Relaxed structures: PtCu6

In PtCu6, a fraction x of the Pt atoms was replaced by Co. Every composition used one cell of 14 atoms with 2 of these sites, and the atoms and the lattice relaxed.

CoPtCu12 (R-3), spin-polarized, not the ground state, relaxed in PBEsol:
{"group": "R-3", "cell": {"a": 6.714, "c": 12.442}, "sites": [["Co", "3a", 0, 0, 0], ["Cu", "18f", 0.0449, 0.2323, 0.1655], ["Cu", "18f", 0.049, 0.2426, 0.6687], ["Pt", "3b", 0, 0, 0.5]]}

CoPtCu12 (R-3), spin-polarized, not the ground state, relaxed in HSE06:
{"group": "R-3", "cell": {"a": 6.86, "c": 12.682}, "sites": [["Co", "3a", 0, 0, 0], ["Cu", "18f", 0.045, 0.2349, 0.1665], ["Cu", "18f", 0.0476, 0.2392, 0.6682], ["Pt", "3b", 0, 0, 0.5]]}

CoCu6 (R-3), spin-polarized, relaxed in HSE06:
{"group": "R-3", "cell": {"a": 6.827, "c": 6.301}, "sites": [["Co", "3a", 0, 0, 0], ["Cu", "18f", 0.0465, 0.2381, 0.6658]]}
